Relaxed structures: InAl2BP4

One point defect at a time was put into InAl2BP4: Al vacancy (site 1 of 2); Al vacancy (site 2 of 2). The perfect cell has 32 atoms. Its lattice was held, and the atoms relaxed.

InAl2BP4 (P3m1), relaxed in r2SCAN (VASP):
{"group": "P3m1", "cell": {"a": 3.769, "c": 12.687}, "sites": [["Al", "1b", "1/3", "2/3", 0.9911], ["Al", "1c", "2/3", "1/3", 0.2435], ["B", "1c", "2/3", "1/3", 0.766], ["In", "1b", "1/3", "2/3", 0.5162], ["P", "1b", "1/3", "2/3", 0.1766], ["P", "1b", "1/3", "2/3", 0.7163], ["P", "1c", "2/3", "1/3", 0.4275], ["P", "1c", "2/3", "1/3", 0.9227]]}

A neutral Al vacancy (site 1 of 2) in InAl2BP4 (P3m1), 32-atom cell, spin-polarized, relaxed in r2SCAN (VASP):
{"group": "P3m1", "cell": {"a": 7.538, "c": 12.687}, "sites": [["Al", "1b", "1/3", "2/3", 0.992], ["Al", "3d", 0.3346, 0.1673, 0.9945], ["Al", "3d", 0.5017, 0.0033, 0.2397], ["B", "1a", 0, 0, 0.7691], ["B", "3d", 0.0008, 0.5004, 0.7669], ["In", "1b", "1/3", "2/3", 0.5159], ["In", "3d", 0.3145, 0.1573, 0.5182], ["P", "1a", 0, 0, 0.4053], ["P", "1a", 0, 0, 0.9244], ["P", "1b", "1/3", "2/3", 0.1775], ["P", "1b", "1/3", "2/3", 0.7164], ["P", "3d", 0.3194, 0.1597, 0.178], ["P", "3d", 0.3327, 0.1664, 0.7179], ["P", "3d", 0.5, 0, 0.923], ["P", "3d", 0.5029, 0.0058, 0.4272]]}

A neutral Al vacancy (site 1 of 2) in InAl2BP4 (P3m1), 32-atom cell, spin-polarized, relaxed in PBE (VASP):
{"group": "P3m1", "cell": {"a": 7.581, "c": 12.754}, "sites": [["Al", "1b", "1/3", "2/3", 0.992], ["Al", "3d", 0.3343, 0.1671, 0.9952], ["Al", "3d", 0.5031, 0.0061, 0.2369], ["B", "1a", 0, 0, 0.7694], ["B", "3d", 0.0006, 0.5003, 0.7674], ["In", "1b", "1/3", "2/3", 0.5155], ["In", "3d", 0.3137, 0.1568, 0.519], ["P", "1a", 0, 0, 0.4042], ["P", "1a", 0, 0, 0.924], ["P", "1b", "1/3", "2/3", 0.1775], ["P", "1b", "1/3", "2/3", 0.7173], ["P", "3d", 0.3109, 0.1555, 0.1788], ["P", "3d", 0.3328, 0.1664, 0.7193], ["P", "3d", 0.5001, 0.0003, 0.923], ["P", "3d", 0.5036, 0.0072, 0.4258]]}

A neutral Al vacancy (site 2 of 2) in InAl2BP4 (P3m1), 32-atom cell, spin-polarized, relaxed in r2SCAN (VASP):
{"group": "P3m1", "cell": {"a": 7.538, "c": 12.687}, "sites": [["Al", "1c", "2/3", "1/3", 0.2391], ["Al", "3d", 0.1578, 0.3156, 0.2382], ["Al", "3d", 0.5011, 0.0022, 0.9936], ["B", "1c", "2/3", "1/3", 0.7678], ["B", "3d", 0.1726, 0.3452, 0.77], ["In", "1a", 0, 0, 0.5223], ["In", "3d", 0.001, 0.5005, 0.5179], ["P", "1a", 0, 0, 0.1586], ["P", "1a", 0, 0, 0.7216], ["P", "1c", "2/3", "1/3", 0.4258], ["P", "1c", "2/3", "1/3", 0.9235], ["P", "3d", 0.0007, 0.5004, 0.7176], ["P", "3d", 0.0033, 0.5017, 0.1788], ["P", "3d", 0.1655, 0.331, 0.4258], ["P", "3d", 0.1685, 0.3369, 0.9217]]}

A neutral Al vacancy (site 2 of 2) in InAl2BP4 (P3m1), 32-atom cell, spin-polarized, relaxed in PBE (VASP):
{"group": "P3m1", "cell": {"a": 7.581, "c": 12.754}, "sites": [["Al", "1c", "2/3", "1/3", 0.2381], ["Al", "3d", 0.1571, 0.3143, 0.2375], ["Al", "3d", 0.5006, 0.0011, 0.993], ["B", "1c", "2/3", "1/3", 0.7683], ["B", "3d", 0.1729, 0.3458, 0.7705], ["In", "1a", 0, 0, 0.5231], ["In", "3d", 0.0011, 0.5006, 0.5186], ["P", "1a", 0, 0, 0.1552], ["P", "1a", 0, 0, 0.7229], ["P", "1c", "2/3", "1/3", 0.4254], ["P", "1c", "2/3", "1/3", 0.9235], ["P", "3d", 0.0014, 0.5007, 0.7191], ["P", "3d", 0.0038, 0.5019, 0.1785], ["P", "3d", 0.1653, 0.3306, 0.4253], ["P", "3d", 0.1668, 0.3336, 0.9219]]}
